Computed properties of Cr2AlNbTe6 (R3)

The starting structure is that of CrSiTe3 (R-3), with Si replaced by equal parts of Al and Nb in one ordered arrangement.

Method
PBEsol: plane-wave DFT (GPAW), gave the structure
PET-OMat-S: machine-learned potential, relaxed for itself

Computing times, on virtual CPUs of a shared server
Method | k-points | One run
PBEsol (GPAW) | 6×6×6 | 4 min on 8 CPUs
LAK (VASP) | 6×6×6 | not given
HSE06 (VASP) | 3×3×3 | not given
PET-OMat-S | n/a | under 1 s on 1 CPU
One run is the wall time to compute the 10-atom cell from scratch, at fixed geometry with those k-points, plus any analysis of its bands, orbitals and charges, which differs between methods.

A machine-learned potential finds that this structure, once disturbed, distorts and gains at least 22 meV per atom. Bulk Cr2AlNbTe6 was computed with parallel spins. At its relaxed geometry under rev-vdW-DF2, one antiparallel start ends about 115 meV per magnetic atom higher, and no other order was tried.

Structure
The crystal is trigonal (R3). Its primitive cell in JSON:
{"lattice_angstrom": [[3.4729, 2.0051, 5.675], [-3.4729, 2.0051, 5.675], [0.0, -4.0102, 5.675]], "species": ["Al", "Cr", "Cr", "Nb", "Te", "Te", "Te", "Te", "Te", "Te"], "fractional": [[0.0203, 0.0203, 0.0203], [0.6874, 0.6874, 0.6874], [0.3486, 0.3486, 0.3486], [0.8529, 0.8529, 0.8529], [0.7557, 0.1116, 0.4319], [0.4319, 0.7557, 0.1116], [0.1116, 0.4319, 0.7557], [0.9301, 0.5752, 0.2864], [0.5752, 0.2864, 0.9301], [0.2864, 0.9301, 0.5752]]}

Properties
Method | Formation energy (eV/atom) | Spin moment per atom (μB) | Volume per atom (Å³) | Bulk modulus (GPa)
PBEsol | n/a | 0.42 | 23.71 | n/a
PET-OMat-S | −0.271 | n/a | 25.49 | 37

It has no band gap in PBEsol, and the states at the Fermi level are mainly Nb d and Cr d.

Stability
At 0 K, PET-OMat-S finds no imaginary vibration in a supercell of 80 atoms.